Sc2CBr (P63/mmc)

This crystal was modelled from Gd2CBr (P63/mmc) by replacing Gd by Sc.

How was it computed?
The DFT code relaxed the cell in PBEsol, with the DFT code's soft PAW datasets, plane waves to 420 eV, Gaussian smearing of 0.1 eV. A copy was also relaxed with the hybrid HSE06, the machine-learned potential PET-OMat-S and r2SCAN.

Computing times, on virtual CPUs of a shared AMD EPYC server
Method | k-points | One run
PBEsol | 11×11×3 | 18 s on 1 CPU
r2SCAN | 11×11×3 | 16 s on 1 CPU
HSE06 | 9×9×3 | 2.5 min on 4 CPUs
HISS | 9×9×3 | 2.2 min on 8 CPUs
PET-OMat-S | n/a | under 1 s on 1 CPU
One run is the wall time to compute the 8-atom cell from scratch, at fixed geometry with those k-points, plus any analysis of its bands, orbitals and charges, which differs between methods.

The formation energy's elemental references include the Br2 molecule and diamond-cubic C. HSE06 tends to make a metal's bands too wide and its moments too large, so a GGA is often nearer to measurement. The density of states is a broadened average over interpolated bands, and can be 20% or more from the value at the Fermi level itself.

Where are the atoms?
The crystal is hexagonal, P63/mmc (No. 194), with a = 3.428 Å, c = 12.845 Å. Its sites are C 2a (0, 0, 0); Br 2c (1/3, 2/3, 1/4); Sc 4f (2/3, 1/3, 0.0884).

What is known of its stability?
At 0 K, PBEsol finds no imaginary vibration at the zone centre.

What does the calculation predict?
Property | PBEsol | HSE06 | PET-OMat-S | r2SCAN
Formation energy (eV/atom) | −1.162 | −1.175 | −1.090 | −1.285
Volume per atom (Å³) | 16.34 | 16.88 | 17.19 | 16.99
Bulk modulus (GPa) | 92 | n/a | 79 | 88
Density of states at E_F (states/eV per atom) | 0.50 | 0.44 | n/a | 0.51
Shear modulus (GPa) | 69 | n/a | 57 | 65
Debye temperature from elasticity (K) | 502 | n/a | 460 | 488
Highest phonon at Γ (cm⁻¹) | 505 | n/a | 480 | 495

It has no band gap in PBEsol, and the states at the Fermi level are mainly Sc d. It has none in HSE06 or HISS either.